Nb2Zr2C3 (R3m)

Nb2Zr2C3 was built from Nb2V2C3 (R3m; itself made from Nb4C3 by substitution) by replacing V by Zr.

Method
The geometry is from r2SCAN (500 eV cutoff) under symmetry constraints. Single-point runs followed with the hybrid HSE06. Values from PBEsol and the machine-learned potential PET-OMAD-S follow a separate relaxation.

Computing times, on virtual CPUs of a shared Intel Xeon server
Method | k-points | One run
r2SCAN | 15×15×15 | 2.9 min on 2 CPUs
PBEsol | 15×15×15 | 3.5 min on 1 CPU
r2SCAN+rVV10+SOC | 15×15×15 | 1.9 min on 12 CPUs
HSE06 | 12×12×12 | 1.7 min on 16 CPUs
PET-OMAD-S | n/a | under 1 s on 1 CPU
One run is the wall time to compute the 7-atom cell from scratch, at fixed geometry with those k-points, plus any analysis of its bands, orbitals and charges, which differs between methods.

The formation energy's elemental references include diamond-cubic C. HSE06 tends to make a metal's bands too wide and its moments too large, so a GGA is often nearer to measurement. The density of states is a broadened average over interpolated bands, and can be 20% or more from the value at the Fermi level itself.

Structure
The crystal is trigonal (R3m). Its primitive cell in POSCAR format:
Nb2Zr2C3
1.0
-3.2419 0 0
1.6209 -2.8075 0
1.6209 0.9358 10.4688
C Zr Nb
3 2 2
Direct
0.9987 0.4993 0.498
0.0123 0.0061 0.0184
0.8275 0.9138 0.7413
0.247 0.6235 0.8704
0.5843 0.7921 0.3764
0.7459 0.3729 0.1188
0.4144 0.2072 0.6216

Properties
Property | r2SCAN | HSE06 | PBEsol | PET-OMAD-S
Formation energy (eV/atom) | −0.771 | n/a | −0.695 | −0.708
Volume per atom (Å³) | 13.61 | n/a | 13.26 | 13.31
Bulk modulus (GPa) | n/a | n/a | n/a | 186
Density of states at E_F (states/eV per atom) | 0.42 | 0.30 | 0.46 | n/a
Highest phonon at Γ (cm⁻¹) | n/a | n/a | 658 | 641

It has no band gap in r2SCAN, and the states at the Fermi level are mainly Nb d and Zr d. It has none in HSE06 either.

Stability
At 0 K, PBEsol finds an imaginary vibration in a supercell of 875 atoms, which may only come from too few k-points.